Relaxed structures: Sr2HfTiO6

A uniaxial stress strained Sr2HfTiO6 along [110]. Positive strain is tensile. The atoms and the rest of the lattice relaxed, so that the only stress is the imposed one.

Sr2HfTiO6 (I4/m), -1% uniaxial strain along [110], relaxed in PBE (VASP):
{"group": "C2/m", "cell": {"a": 7.939, "b": 8.143, "c": 5.643, "beta": 134.64}, "sites": [["Hf", "2b", 0, 0.5, 0], ["O", "4g", 0, 0.2445, 0], ["O", "4i", 0.2015, 0, 0.9162], ["O", "4i", 0.2147, 0.5, 0.5119], ["Sr", "4h", 0, 0.2495, 0.5], ["Ti", "2a", 0, 0, 0]]}

Sr2HfTiO6 (I4/m), +1% uniaxial strain along [110], relaxed in PBE (VASP):
{"group": "C2/m", "cell": {"a": 8.007, "b": 8.1, "c": 5.692, "beta": 134.65}, "sites": [["Hf", "2b", 0, 0.5, 0], ["O", "4g", 0, 0.244, 0], ["O", "4i", 0.2052, 0, 0.923], ["O", "4i", 0.2176, 0.5, 0.5111], ["Sr", "4h", 0, 0.2495, 0.5], ["Ti", "2a", 0, 0, 0]]}

Sr2HfTiO6 (I4/m), +2% uniaxial strain along [110], relaxed in PBE (VASP):
{"group": "C2/m", "cell": {"a": 7.994, "b": 8.079, "c": 5.714, "beta": 134.3}, "sites": [["Hf", "2b", 0, 0.5, 0], ["O", "4g", 0, 0.2437, 0], ["O", "4i", 0.2061, 0, 0.9251], ["O", "4i", 0.2185, 0.5, 0.5099], ["Sr", "4h", 0, 0.249, 0.5], ["Ti", "2a", 0, 0, 0]]}

Sr2HfTiO6 (I4/m), +2% uniaxial strain along [110], other dimensions held, relaxed in PBE (VASP):
{"group": "C2/m", "cell": {"a": 8.019, "b": 8.121, "c": 5.727, "beta": 134.43}, "sites": [["Hf", "2b", 0, 0.5, 0], ["O", "4g", 0, 0.2439, 0], ["O", "4i", 0.2087, 0, 0.4899], ["O", "4i", 0.2194, 0.5, 0.926], ["Sr", "4h", 0, 0.2508, 0.5], ["Ti", "2a", 0, 0, 0]]}
